Relaxed structures: CrPt3

Biaxial strain was applied to CrPt3 in the (110) plane. Positive strain is tensile. The atoms and the rest of the lattice relaxed, so that the only stress is the imposed one.

CrPt3 (Pm-3m), spin-polarized, relaxed in MS2 (VASP):
{"group": "Pm-3m", "cell": {"a": 3.857}, "sites": [["Cr", "1a", 0, 0, 0], ["Pt", "3c", 0, 0.5, 0.5]]}

CrPt3 (Pm-3m), +0.75% biaxial strain in the (110) plane, spin-polarized, relaxed in r2SCAN (our DFT code):
{"group": "Cmmm", "cell": {"a": 5.475, "b": 5.552, "c": 3.926}, "sites": [["Cr", "2a", 0, 0, 0], ["Pt", "2b", 0, 0.5, 0], ["Pt", "4f", 0.25, 0.25, 0.5]]}

CrPt3 (Pm-3m), +0.75% biaxial strain in the (110) plane, spin-polarized, relaxed in PBEsol (our DFT code):
{"group": "Cmmm", "cell": {"a": 5.429, "b": 5.502, "c": 3.89}, "sites": [["Cr", "2a", 0, 0, 0], ["Pt", "2b", 0, 0.5, 0], ["Pt", "4f", 0.25, 0.25, 0.5]]}

CrPt3 (Pm-3m), +0.75% biaxial strain in the (110) plane, spin-polarized, relaxed in MS2 (VASP):
{"group": "Cmmm", "cell": {"a": 5.419, "b": 5.495, "c": 3.886}, "sites": [["Cr", "2a", 0, 0, 0], ["Pt", "2b", 0, 0.5, 0], ["Pt", "4f", 0.25, 0.25, 0.5]]}

CrPt3 (Pm-3m), +1.5% biaxial strain in the (110) plane, spin-polarized, relaxed in r2SCAN (our DFT code):
{"group": "Cmmm", "cell": {"a": 5.445, "b": 5.593, "c": 3.955}, "sites": [["Cr", "2a", 0, 0, 0], ["Pt", "2b", 0, 0.5, 0], ["Pt", "4f", 0.25, 0.25, 0.5]]}

CrPt3 (Pm-3m), +1.5% biaxial strain in the (110) plane, spin-polarized, relaxed in MS2 (VASP):
{"group": "Cmmm", "cell": {"a": 5.399, "b": 5.536, "c": 3.915}, "sites": [["Cr", "2a", 0, 0, 0], ["Pt", "2b", 0, 0.5, 0], ["Pt", "4f", 0.25, 0.25, 0.5]]}

CrPt3 (Pm-3m), +1.5% biaxial strain in the (110) plane, spin-polarized, relaxed in HSE06 (our DFT code):
{"group": "Cmmm", "cell": {"a": 5.453, "b": 5.593, "c": 3.955}, "sites": [["Cr", "2a", 0, 0, 0], ["Pt", "2b", 0, 0.5, 0], ["Pt", "4f", 0.25, 0.25, 0.5]]}

CrPt3 (Pm-3m), +2.25% biaxial strain in the (110) plane, spin-polarized, relaxed in r2SCAN (our DFT code):
{"group": "Cmmm", "cell": {"a": 5.418, "b": 5.634, "c": 3.984}, "sites": [["Cr", "2a", 0, 0, 0], ["Pt", "2b", 0, 0.5, 0], ["Pt", "4f", 0.25, 0.25, 0.5]]}

CrPt3 (Pm-3m), +2.25% biaxial strain in the (110) plane, spin-polarized, relaxed in PBEsol (our DFT code):
{"group": "Cmmm", "cell": {"a": 5.375, "b": 5.584, "c": 3.948}, "sites": [["Cr", "2a", 0, 0, 0], ["Pt", "2b", 0, 0.5, 0], ["Pt", "4f", 0.25, 0.25, 0.5]]}

CrPt3 (Pm-3m), +2.25% biaxial strain in the (110) plane, spin-polarized, relaxed in AM05 (VASP):
{"group": "Cmmm", "cell": {"a": 5.361, "b": 5.567, "c": 3.937}, "sites": [["Cr", "2a", 0, 0, 0], ["Pt", "2b", 0, 0.5, 0], ["Pt", "4f", 0.25, 0.25, 0.5]]}

CrPt3 (Pm-3m), +2.25% biaxial strain in the (110) plane, spin-polarized, relaxed in MS2 (VASP):
{"group": "Cmmm", "cell": {"a": 5.373, "b": 5.577, "c": 3.944}, "sites": [["Cr", "2a", 0, 0, 0], ["Pt", "2b", 0, 0.5, 0], ["Pt", "4f", 0.25, 0.25, 0.5]]}

CrPt3 (Pm-3m), +2.25% biaxial strain in the (110) plane, spin-polarized, relaxed in HSE06 (our DFT code):
{"group": "Cmmm", "cell": {"a": 5.429, "b": 5.635, "c": 3.984}, "sites": [["Cr", "2a", 0, 0, 0], ["Pt", "2b", 0, 0.5, 0], ["Pt", "4f", 0.25, 0.25, 0.5]]}

CrPt3 (Pm-3m), +2.25% biaxial strain in the (110) plane, other dimensions held, spin-polarized, relaxed in r2SCAN (our DFT code):
{"group": "Cmmm", "cell": {"a": 5.51, "b": 5.634, "c": 3.984}, "sites": [["Cr", "2a", 0, 0, 0], ["Pt", "2b", 0, 0.5, 0], ["Pt", "4f", 0.25, 0.25, 0.5]]}

CrPt3 (Pm-3m), +2.25% biaxial strain in the (110) plane, other dimensions held, spin-polarized, relaxed in PBEsol (our DFT code):
{"group": "Cmmm", "cell": {"a": 5.461, "b": 5.584, "c": 3.948}, "sites": [["Cr", "2a", 0, 0, 0], ["Pt", "2b", 0, 0.5, 0], ["Pt", "4f", 0.25, 0.25, 0.5]]}

CrPt3 (Pm-3m), +2.25% biaxial strain in the (110) plane, other dimensions held, spin-polarized, relaxed in MS2 (VASP):
{"group": "Cmmm", "cell": {"a": 5.454, "b": 5.577, "c": 3.944}, "sites": [["Cr", "2a", 0, 0, 0], ["Pt", "2b", 0, 0.5, 0], ["Pt", "4f", 0.25, 0.25, 0.5]]}

CrPt3 (Pm-3m), +2.25% biaxial strain in the (110) plane, other dimensions held, spin-polarized, relaxed in HSE06 (our DFT code):
{"group": "Cmmm", "cell": {"a": 5.511, "b": 5.635, "c": 3.984}, "sites": [["Cr", "2a", 0, 0, 0], ["Pt", "2b", 0, 0.5, 0], ["Pt", "4f", 0.25, 0.25, 0.5]]}
